Relaxed structures: LaCrS3

Films of LaCrS3 with (010) faces were cut to different thicknesses. Each has the bulk's composition, and bare surfaces. The in-plane lattice was held at the bulk's, and all atoms relaxed.

The (010) surface of LaCrS3 (Pnma), 3.8 Å film, spin-polarized, relaxed in HSE06:
20
Lattice="13.1658 0 0 0 7.8515 0 0 0 14.8866" pbc="T T F"
S 8.911 1.942 5.751
S 10.838 5.868 5.751
S 0.706 1.074 6.138
S 5.877 5 6.138
S 5.186 0.772 6.686
S 1.397 4.698 6.686
La 11.188 0.562 6.837
La 8.561 4.488 6.837
Cr 7.367 1.168 7.221
Cr 12.381 5.094 7.221
Cr 0.784 2.758 7.666
Cr 5.798 6.684 7.666
La 4.605 3.363 8.049
La 1.978 7.289 8.049
S 11.769 3.153 8.201
S 7.98 7.079 8.201
S 7.289 2.851 8.748
S 12.46 6.777 8.748
S 2.328 1.984 9.136
S 4.255 5.91 9.136

The (010) surface of LaCrS3 (Pnma), 3.8 Å film, spin-polarized, relaxed in PBEsol (doubtful):
20
Lattice="12.9605 0 0 0 7.7361 0 0 0 14.8866" pbc="T T F"
S 8.645 1.887 5.946
S 10.796 5.755 5.946
S 0.459 1.069 6.059
S 6.022 4.937 6.059
S 5.026 0.682 6.745
S 1.454 4.551 6.745
La 10.854 0.505 7.157
La 8.586 4.373 7.157
Cr 7.106 1.183 7.356
Cr 12.334 5.051 7.356
Cr 0.626 2.685 7.531
Cr 5.854 6.553 7.531
La 4.374 3.363 7.729
La 2.106 7.231 7.729
S 11.506 3.186 8.141
S 7.934 7.054 8.141
S 6.939 2.799 8.827
S 12.502 6.667 8.827
S 2.165 1.981 8.941
S 4.315 5.849 8.941

The (010) surface of LaCrS3 (Pnma), 3.8 Å film, spin-polarized, relaxed in r2SCAN:
20
Lattice="13.1894 0 0 0 7.9034 0 0 0 14.8866" pbc="T T F"
S 8.89 1.959 5.784
S 10.894 5.911 5.784
S 0.648 1.072 6.115
S 5.947 5.024 6.115
S 5.172 0.751 6.718
S 1.422 4.702 6.718
La 11.153 0.556 6.913
La 8.631 4.508 6.913
Cr 7.35 1.21 7.253
Cr 12.434 5.161 7.253
Cr 0.755 2.742 7.634
Cr 5.839 6.694 7.634
La 4.558 3.396 7.973
La 2.036 7.347 7.973
S 11.767 3.201 8.169
S 8.017 7.153 8.169
S 7.242 2.88 8.772
S 12.542 6.831 8.772
S 2.296 1.993 9.103
S 4.299 5.944 9.103

The (010) surface of LaCrS3 (Pnma), 5.7 Å film, spin-polarized, relaxed in HSE06:
30
Lattice="13.1658 0 0 0 7.8515 0 0 0 16.7732" pbc="T T F"
S 4.897 0.984 5.567
S 1.686 4.909 5.567
La 4.158 3.581 6.385
La 2.425 7.507 6.385
S 0.078 1.201 6.5
S 9.133 1.877 6.519
S 6.505 5.127 6.5
S 10.616 5.803 6.519
Cr 7.031 1.109 6.726
Cr 12.718 5.034 6.726
La 10.879 0.21 8.387
S 2.921 1.821 8.387
Cr 0.654 2.27 8.387
S 6.291 2.504 8.387
S 11.952 3.597 8.387
La 8.87 4.136 8.387
S 3.662 5.747 8.387
Cr 5.929 6.196 8.387
S 0.292 6.43 8.387
S 7.797 7.523 8.387
Cr 7.031 1.109 10.047
Cr 12.718 5.034 10.047
S 0.078 1.201 10.273
S 9.133 1.877 10.254
S 6.505 5.127 10.273
S 10.616 5.803 10.254
La 4.158 3.581 10.389
La 2.425 7.507 10.389
S 4.897 0.984 11.206
S 1.686 4.909 11.206

The (010) surface of LaCrS3 (Pnma), 5.7 Å film, spin-polarized, relaxed in PBEsol:
30
Lattice="12.9605 0 0 0 7.7361 0 0 0 16.7732" pbc="T T F"
S 4.862 0.947 5.631
S 1.619 4.815 5.631
La 4.11 3.548 6.428
La 2.37 7.416 6.428
S 0.016 1.171 6.547
S 8.947 1.847 6.518
S 6.464 5.039 6.547
S 10.494 5.715 6.518
Cr 6.887 1.064 6.79
Cr 12.554 4.933 6.79
La 10.724 0.22 8.387
S 2.859 1.834 8.387
Cr 0.604 2.277 8.387
S 6.184 2.481 8.387
S 11.724 3.53 8.387
La 8.717 4.088 8.387
S 3.621 5.702 8.387
Cr 5.876 6.145 8.387
S 0.296 6.349 8.387
S 7.717 7.398 8.387
Cr 6.887 1.064 9.983
Cr 12.554 4.933 9.983
S 0.016 1.171 10.227
S 6.464 5.039 10.227
S 8.947 1.847 10.255
La 4.11 3.548 10.345
S 10.494 5.715 10.255
La 2.37 7.416 10.345
S 4.862 0.947 11.142
S 1.619 4.815 11.142

The (010) surface of LaCrS3 (Pnma), 5.7 Å film, spin-polarized, relaxed in r2SCAN:
30
Lattice="13.1894 0 0 0 7.9034 0 0 0 16.7732" pbc="T T F"
S 4.923 0.985 5.586
S 1.672 4.937 5.586
La 4.167 3.605 6.388
La 2.427 7.557 6.388
S 0.066 1.197 6.514
S 9.137 1.893 6.509
S 6.529 5.149 6.514
S 10.647 5.845 6.509
Cr 7.039 1.112 6.742
Cr 12.745 5.064 6.742
La 10.891 0.211 8.387
S 2.912 1.855 8.387
Cr 0.643 2.295 8.387
S 6.319 2.525 8.387
S 11.984 3.617 8.387
La 8.893 4.163 8.387
S 3.682 5.807 8.387
Cr 5.952 6.246 8.387
S 0.275 6.476 8.387
S 7.8 7.569 8.387
Cr 7.039 1.112 10.031
Cr 12.745 5.064 10.031
S 0.066 1.197 10.259
S 9.137 1.893 10.265
S 6.529 5.149 10.259
S 10.647 5.845 10.265
La 4.167 3.605 10.385
La 2.427 7.557 10.385
S 4.923 0.985 11.187
S 1.672 4.937 11.187

The (010) surface of LaCrS3 (Pnma), 7.5 Å film, spin-polarized, relaxed in HSE06:
40
Lattice="13.1658 0 0 0 7.8515 0 0 0 18.6599" pbc="T T F"
S 4.868 1.046 5.791
S 1.715 4.972 5.791
S 9.046 2.129 6.188
S 10.703 6.055 6.188
S 0.281 1.424 6.546
S 6.302 5.35 6.546
Cr 6.996 1.282 6.725
La 4.096 3.645 6.738
Cr 12.753 5.208 6.725
La 2.487 7.57 6.738
La 10.934 0.575 7.769
La 8.815 4.501 7.769
S 11.881 3.761 8.274
S 7.868 7.686 8.274
Cr 0.738 2.592 8.541
S 6.447 2.683 8.459
Cr 5.845 6.517 8.541
S 0.136 6.609 8.459
S 2.93 1.762 8.72
S 3.653 5.688 8.72
S 9.513 2.164 9.94
S 10.236 6.089 9.94
Cr 7.32 1.334 10.118
Cr 12.428 5.26 10.118
S 13.03 1.242 10.201
S 6.719 5.168 10.201
S 5.298 0.165 10.386
S 1.285 4.091 10.386
La 4.351 3.35 10.891
La 2.232 7.276 10.891
La 10.679 0.281 11.922
Cr 0.413 2.643 11.935
La 9.07 4.207 11.922
Cr 6.17 6.569 11.935
S 6.864 2.501 12.114
S 12.885 6.427 12.114
S 2.463 1.797 12.472
S 4.12 5.722 12.472
S 11.451 2.88 12.869
S 8.298 6.805 12.869

The (010) surface of LaCrS3 (Pnma), 7.5 Å film, spin-polarized, relaxed in PBEsol:
40
Lattice="12.9605 0 0 0 7.7361 0 0 0 18.6599" pbc="T T F"
S 4.843 0.994 5.846
S 1.637 4.862 5.846
S 8.835 2.069 6.22
S 10.606 5.937 6.22
S 0.273 1.412 6.559
S 6.207 5.28 6.559
La 4.019 3.556 6.777
La 2.462 7.424 6.777
Cr 6.863 1.224 6.852
Cr 12.578 5.092 6.852
La 10.768 0.561 7.808
La 8.673 4.429 7.808
S 11.668 3.688 8.346
S 7.773 7.556 8.346
Cr 0.704 2.544 8.519
S 6.322 2.666 8.494
Cr 5.776 6.412 8.519
S 0.158 6.534 8.494
S 2.882 1.711 8.742
S 3.599 5.579 8.742
S 9.362 2.157 9.918
S 10.079 6.025 9.918
Cr 7.184 1.324 10.141
Cr 12.256 5.192 10.141
S 12.802 1.202 10.166
S 6.639 5.07 10.166
S 5.188 0.18 10.314
S 1.293 4.048 10.314
La 4.288 3.307 10.852
La 2.192 7.175 10.852
Cr 0.383 2.644 11.807
Cr 6.097 6.512 11.807
La 10.499 0.312 11.883
La 8.942 4.18 11.883
S 6.754 2.456 12.101
S 12.687 6.324 12.101
S 2.355 1.799 12.44
S 4.126 5.667 12.44
S 11.323 2.874 12.814
S 8.117 6.742 12.814

The (010) surface of LaCrS3 (Pnma), 7.5 Å film, spin-polarized, relaxed in r2SCAN:
40
Lattice="13.1894 0 0 0 7.9034 0 0 0 18.6599" pbc="T T F"
S 4.9 1.043 5.804
S 1.695 4.995 5.804
S 9.039 2.142 6.181
S 10.745 6.094 6.181
S 0.279 1.423 6.543
S 6.316 5.374 6.543
La 4.097 3.657 6.738
La 2.498 7.609 6.738
Cr 7.003 1.289 6.76
Cr 12.781 5.241 6.76
La 10.943 0.576 7.76
La 8.841 4.528 7.76
S 11.905 3.785 8.286
S 7.879 7.736 8.286
Cr 0.729 2.606 8.53
S 6.462 2.705 8.471
Cr 5.865 6.558 8.53
S 0.133 6.657 8.471
S 2.931 1.777 8.714
S 3.664 5.729 8.714
S 9.526 2.174 9.946
S 10.258 6.126 9.946
Cr 7.324 1.346 10.13
Cr 12.46 5.297 10.13
S 13.057 1.246 10.189
S 6.727 5.198 10.189
S 5.311 0.167 10.374
S 1.284 4.119 10.374
La 4.348 3.376 10.9
La 2.247 7.328 10.9
La 10.692 0.295 11.922
Cr 0.408 2.663 11.9
La 9.093 4.246 11.922
Cr 6.186 6.614 11.9
S 6.874 2.529 12.117
S 12.91 6.481 12.117
S 2.444 1.81 12.479
S 4.15 5.761 12.479
S 11.495 2.908 12.856
S 8.289 6.86 12.856
